Relaxed structures: MoReSe4

A uniaxial stress strained a sheet of MoReSe4 in its plane, at right angles to a shortest lattice vector. Positive strain is tensile. The atoms and the rest of the lattice relaxed, so that the only stress is the imposed one.

A sheet of MoReSe4, relaxed in PBE (GPAW):
6
Lattice="5.7859 0 0 0 3.2427 0 0 0 16.5435" pbc="T T F"
Se 0.958 1.621 6.482
Se 3.874 0 6.692
Mo 0.163 0 8.27
Re 2.71 1.621 8.27
Se 3.874 0 9.848
Se 0.958 1.621 10.058

A sheet of MoReSe4, -1.6% uniaxial strain in its plane, at right angles to a shortest lattice vector, relaxed in PBE (GPAW):
6
Lattice="5.6941 0 0 0 3.2547 0 0 0 16.5435" pbc="T T F"
Se 0.941 1.627 6.474
Se 3.81 0 6.677
Mo 0.159 0 8.27
Re 2.678 1.627 8.27
Se 3.81 0 9.862
Se 0.941 1.627 10.066

A sheet of MoReSe4, -0.8% uniaxial strain in its plane, at right angles to a shortest lattice vector, relaxed in PBE (GPAW):
6
Lattice="5.7404 0 0 0 3.2485 0 0 0 16.5435" pbc="T T F"
Se 0.949 1.624 6.478
Se 3.842 0 6.685
Mo 0.161 0 8.27
Re 2.694 1.624 8.27
Se 3.842 0 9.855
Se 0.949 1.624 10.062

A sheet of MoReSe4, +0.8% uniaxial strain in its plane, at right angles to a shortest lattice vector, relaxed in PBE (GPAW):
6
Lattice="5.833 0 0 0 3.2376 0 0 0 16.5435" pbc="T T F"
Se 0.967 1.619 6.486
Se 3.907 0 6.699
Mo 0.164 0 8.27
Re 2.727 1.619 8.27
Se 3.907 0 9.841
Se 0.967 1.619 10.054

A sheet of MoReSe4, +1.6% uniaxial strain in its plane, at right angles to a shortest lattice vector, relaxed in PBE (GPAW):
6
Lattice="5.8792 0 0 0 3.2325 0 0 0 16.5435" pbc="T T F"
Se 0.976 1.616 6.49
Se 3.939 0 6.705
Mo 0.165 0 8.27
Re 2.745 1.616 8.27
Se 3.939 0 9.835
Se 0.976 1.616 10.05

A sheet of MoReSe4, +1.6% uniaxial strain in its plane, at right angles to a shortest lattice vector, other dimensions held, relaxed in PBE (GPAW):
6
Lattice="5.8792 0 0 0 3.2427 0 0 0 16.5435" pbc="T T F"
Se 0.976 1.621 6.494
Se 3.938 0 6.706
Mo 0.163 0 8.27
Re 2.748 1.621 8.27
Se 3.938 0 9.834
Se 0.976 1.621 10.046
